Relaxed structures: SrIn2P2

In SrIn2P2, one Sr atom in 6 was replaced by Ba or La. All runs used one cell of 30 atoms, in which the atoms and the lattice relaxed.

Ba substituting for Sr in SrIn2P2 (P63/mmc), 1 in 6, relaxed in PBE (GPAW):
{"group": "P-31m", "cell": {"a": 7.205, "c": 18.095}, "sites": [["Ba", "1b", 0, 0, 0.5], ["In", "6k", 0, 0.3313, 0.674], ["In", "6k", 0, 0.3322, 0.8292], ["P", "6k", 0, 0.334, 0.1078], ["P", "6k", 0, 0.3389, 0.3887], ["Sr", "1a", 0, 0, 0], ["Sr", "2c", "1/3", "2/3", 0], ["Sr", "2d", "1/3", "2/3", 0.5]]}

La substituting for Sr in SrIn2P2 (P63/mmc), 1 in 6, spin-polarized, relaxed in PBE (GPAW):
{"group": "P-31m", "cell": {"a": 7.192, "c": 18.027}, "sites": [["In", "6k", 0, 0.3338, 0.8279], ["In", "6k", 0, 0.3347, 0.6709], ["La", "1b", 0, 0, 0.5], ["P", "6k", 0, 0.3275, 0.3944], ["P", "6k", 0, 0.333, 0.1091], ["Sr", "1a", 0, 0, 0], ["Sr", "2c", "1/3", "2/3", 0], ["Sr", "2d", "1/3", "2/3", 0.5]]}
